Fe4O5 (I4/m)

This crystal was built from Ti4O5 (I4/m) by replacing Ti by Fe.

How was it computed?
Structure relaxed by r2SCAN in the program VASP. Relaxed separately: PBEsol (VASP) and the machine-learned potential PET-OMat-S.

Computing times, on virtual CPUs of a shared AMD EPYC server
Method | k-points | One run
r2SCAN (VASP) | 9×9×9 | 4.6 min on 16 CPUs
PBEsol (VASP) | 9×9×9 | 3.9 min on 6 CPUs
HSE06 (VASP) | 5×5×5 | 2.2 h on 16 CPUs
PET-OMat-S | n/a | under 1 s on 1 CPU
One run is the wall time to compute the 9-atom cell from scratch, at fixed geometry with those k-points, plus any analysis of its bands, orbitals and charges, which differs between methods.

The cell's proportions changed by 33% as it relaxed. A machine-learned potential finds that this structure, once disturbed, distorts and gains at least 32 meV per atom. The density of states is a broadened average over interpolated bands, and can be 20% or more from the value at the Fermi level itself. The spins were started parallel, and another order may lie lower.

Where are the atoms?
data_Fe4O5
_symmetry_space_group_name_H-M 'I4/m'
_symmetry_Int_Tables_number 87
_cell_length_a 7.556
_cell_length_b 7.556
_cell_length_c 3.588
_cell_angle_alpha 90
_cell_angle_beta 90
_cell_angle_gamma 90
loop_
_atom_site_label
_atom_site_fract_x
_atom_site_fract_y
_atom_site_fract_z
O1 0 0 0
O2 0.3538 0.159 0
Fe1 0.0873 0.2514 0

What is known of its stability?
At 0 K, PET-OMat-S finds it unstable, with imaginary vibration at the zone centre (down to 992i cm⁻¹).

What does the calculation predict?
Method | Formation energy (eV/atom) | Spin moment per atom (μB) | Volume per atom (Å³) | Density of states at E_F (states/eV per atom)
r2SCAN | −1.474 | 2.00 | 11.38 | 0.53
PBEsol | −1.049 | 1.85 | 11.05 | 0.85
PET-OMat-S | n/a | n/a | 11.84 | n/a

It has no band gap in r2SCAN, and the states at the Fermi level are mainly Fe d. PBEsol+DMFT in the program w2dynamics has no result, as its self-consistent loop didn't settle.

What has been measured?
A sample of this composition has been made, with a cell that fits Cmcm (Ovsyannikov et al., 2018).